Computed properties of C5H3Cl2HgI2P (C2/c)

C5H3Cl2HgI2P was built from C5H3Cl2HgI2N (C2/c) by replacing N by P.

Our DFT code relaxed the cell in r2SCAN+D3(BJ), with our DFT code's soft PAW datasets, plane waves to 500 eV, Gaussian smearing of 0.02 eV. That geometry also served for the hybrid HSE06+D3(BJ) (VASP).

Computing times, on virtual CPUs of a shared AMD EPYC server
Method | k-points | One run
r2SCAN+D3(BJ) (our DFT code) | 5×5×5 | 2.4 min on 16 CPUs
r2SCAN+D3(BJ) (VASP) | 5×5×5 | not given
r2SCAN+D3(BJ)+SOC (our DFT code) | 5×5×5 | 7 min on 16 CPUs
HSE06+D3(BJ) (VASP) | 3×3×3 | not given
One run is the wall time to compute the 56-atom cell from scratch, at fixed geometry with those k-points, plus any analysis of its bands, orbitals and charges, which differs between methods.

An atom moved by 1.0 Å as the cell relaxed, so its bonds may not be those that it was built with. Spin-orbit coupling is left out of the properties listed below, though the crystal holds Hg and I. The formation energy's elemental references include diamond-cubic C, the I2 molecule and orthorhombic P.

The crystal is monoclinic, C2/c (No. 15), with a = 29.642 Å, b = 4.286 Å, c = 19.672 Å, β = 109.5°. Its sites are H 8f (0.1942, 0.126, 0.1730), 8f (0.3372, 0.063, 0.1528), 8f (0.0536, 0.689, 0.1428); C 8f (0.1691, 0.265, 0.1895), 8f (0.1797, 0.339, 0.2617), 8f (0.3491, 0.016, 0.2100), 8f (0.3929, 0.133, 0.2540), 8f (0.4117, 0.090, 0.3278); P 8f (0.1168, 0.378, 0.1246); Cl 8f (0.2331, 0.200, 0.3226), 8f (0.4265, 0.346, 0.2126); I 8f (0.3172, 0.473, 0.0109), 8f (0.0327, 0.220, 0.4312); Hg 8f (0.3935, 0.115, 0.0280).

Property | Method and value
Band gap (eV) | r2SCAN+D3(BJ) gives 2.21, HSE06+D3(BJ) gives 2.89
Formation energy (eV/atom) | r2SCAN+D3(BJ) gives −0.149
Volume per atom (Å³) | r2SCAN+D3(BJ) gives 21.04
Harmonic-mean electron mass (m_e) | r2SCAN+D3(BJ) gives 1.150

In r2SCAN+D3(BJ) the gap is indirect; the valence edge is mainly I p; the conduction edge is mainly I p and Hg s. Local-orbital LDA in the program CP2K disagrees on the volume per atom, giving 19.02 Å³.

At 0 K, the machine-learned potential MACE-MPA-0+D3(BJ) finds no imaginary vibration at the zone centre.